Crystal record: RuRhPtAl (F-43m)

This crystal was built from RuRhAgAl (F-43m; itself made from RuNiAl2 by substitution) by replacing Ag by Pt.

Method
Structure relaxed by PBEsol in our DFT code. Relaxed separately: the machine-learned potential PET-OMat-S.

Computing times, on virtual CPUs of a shared Intel Xeon (Granite Rapids) server
Method | k-points | One run
PBEsol (our DFT code) | 10×10×10 | 24 s on 1 CPU
r2SCAN (VASP) | 10×10×10 | not given
PET-OMat-S | n/a | under 1 s on 1 CPU
One run is the wall time to compute the 4-atom cell from scratch, at fixed geometry with those k-points, plus any analysis of its bands, orbitals and charges, which differs between methods.

A machine-learned potential finds that this structure, once disturbed, distorts and gains at least 128 meV per atom. The density of states is a broadened average over interpolated bands, and can be 20% or more from the value at the Fermi level itself. PBEsol: This metal's shear constants change too much with the k-mesh or smearing to give. The Fermi velocity is from interpolated bands, which at times puts it 10 to 20% too low.

Structure
The crystal is cubic (F-43m). Its primitive cell in POSCAR format:
RuRhPtAl
1.0
0 3.0414 3.0414
3.0414 0 3.0414
3.0414 3.0414 0
Al Ru Rh Pt
1 1 1 1
Direct
0.25 0.25 0.25
0.5 0.5 0.5
0 0 0
0.75 0.75 0.75

Properties
Property | Method and value
Formation energy (eV/atom) | PBEsol gives −0.231, PET-OMat-S gives −0.255
Volume per atom (Å³) | PBEsol gives 14.07, PET-OMat-S gives 14.55
Density of states at E_F (states/eV per atom) | PBEsol gives 1.44
Highest phonon at Γ (cm⁻¹) | PBEsol gives 265, PET-OMat-S gives 249
Mean Fermi velocity (10⁵ m/s) | PBEsol gives 2.1

It has no band gap in PBEsol, and the states at the Fermi level are mainly Ru d, Rh d and Pt d.

Stability
At 0 K, PBEsol finds it unstable against strain, though PBEsol in the program VASP finds no imaginary vibration at the zone centre.